Relaxed structures: Sr3V2O8

Biaxial strain was applied to Sr3V2O8 in the (0001) plane. Positive strain is tensile. The atoms and the rest of the lattice relaxed, so that the only stress is the imposed one.

Sr3V2O8 (R-3m), -1.2% biaxial strain in the (0001) plane, relaxed in r2SCAN:
{"group": "R-3m", "cell": {"a": 5.542, "c": 20.274}, "sites": [["O", "6c", 0, 0, 0.3222], ["O", "18h", 0.0005, 0.5003, 0.7683], ["Sr", "3a", 0, 0, 0], ["Sr", "6c", 0, 0, 0.2027], ["V", "6c", 0, 0, 0.4059]]}

Sr3V2O8 (R-3m), -1.2% biaxial strain in the (0001) plane, relaxed in PBEsol:
{"group": "R-3m", "cell": {"a": 5.508, "c": 20.154}, "sites": [["O", "6c", 0, 0, 0.3218], ["O", "18h", 0.0026, 0.5013, 0.7686], ["Sr", "3a", 0, 0, 0], ["Sr", "6c", 0, 0, 0.2027], ["V", "6c", 0, 0, 0.4059]]}

Sr3V2O8 (R-3m), -2.4% biaxial strain in the (0001) plane, relaxed in r2SCAN:
{"group": "R-3m", "cell": {"a": 5.475, "c": 20.434}, "sites": [["O", "6c", 0, 0, 0.3224], ["O", "18h", 0.0025, 0.5013, 0.7685], ["Sr", "3a", 0, 0, 0], ["Sr", "6c", 0, 0, 0.2033], ["V", "6c", 0, 0, 0.4056]]}

Sr3V2O8 (R-3m), -2.4% biaxial strain in the (0001) plane, relaxed in PBEsol:
{"group": "R-3m", "cell": {"a": 5.441, "c": 20.318}, "sites": [["O", "6c", 0, 0, 0.322], ["O", "18h", 0.0046, 0.5023, 0.7688], ["Sr", "3a", 0, 0, 0], ["Sr", "6c", 0, 0, 0.2034], ["V", "6c", 0, 0, 0.4057]]}

Sr3V2O8 (R-3m), -3.6% biaxial strain in the (0001) plane, relaxed in r2SCAN:
{"group": "R-3m", "cell": {"a": 5.407, "c": 20.599}, "sites": [["O", "6c", 0, 0, 0.3226], ["O", "18h", 0.0045, 0.5022, 0.7686], ["Sr", "3a", 0, 0, 0], ["Sr", "6c", 0, 0, 0.2039], ["V", "6c", 0, 0, 0.4053]]}

Sr3V2O8 (R-3m), -3.6% biaxial strain in the (0001) plane, relaxed in PBEsol:
{"group": "R-3m", "cell": {"a": 5.374, "c": 20.483}, "sites": [["O", "6c", 0, 0, 0.3221], ["O", "18h", 0.0065, 0.5033, 0.7689], ["Sr", "3a", 0, 0, 0], ["Sr", "6c", 0, 0, 0.2039], ["V", "6c", 0, 0, 0.4053]]}

Sr3V2O8 (R-3m), -3.6% biaxial strain in the (0001) plane, other dimensions held, relaxed in r2SCAN:
{"group": "R-3m", "cell": {"a": 5.407, "c": 20.119}, "sites": [["O", "6c", 0, 0, 0.3215], ["O", "18h", 0.0049, 0.5025, 0.7689], ["Sr", "3a", 0, 0, 0], ["Sr", "6c", 0, 0, 0.2029], ["V", "6c", 0, 0, 0.4057]]}

Sr3V2O8 (R-3m), -3.6% biaxial strain in the (0001) plane, other dimensions held, relaxed in PBEsol:
{"group": "R-3m", "cell": {"a": 5.374, "c": 19.995}, "sites": [["O", "6c", 0, 0, 0.321], ["O", "18h", 0.007, 0.5035, 0.7692], ["Sr", "3a", 0, 0, 0], ["Sr", "6c", 0, 0, 0.2029], ["V", "6c", 0, 0, 0.4058]]}
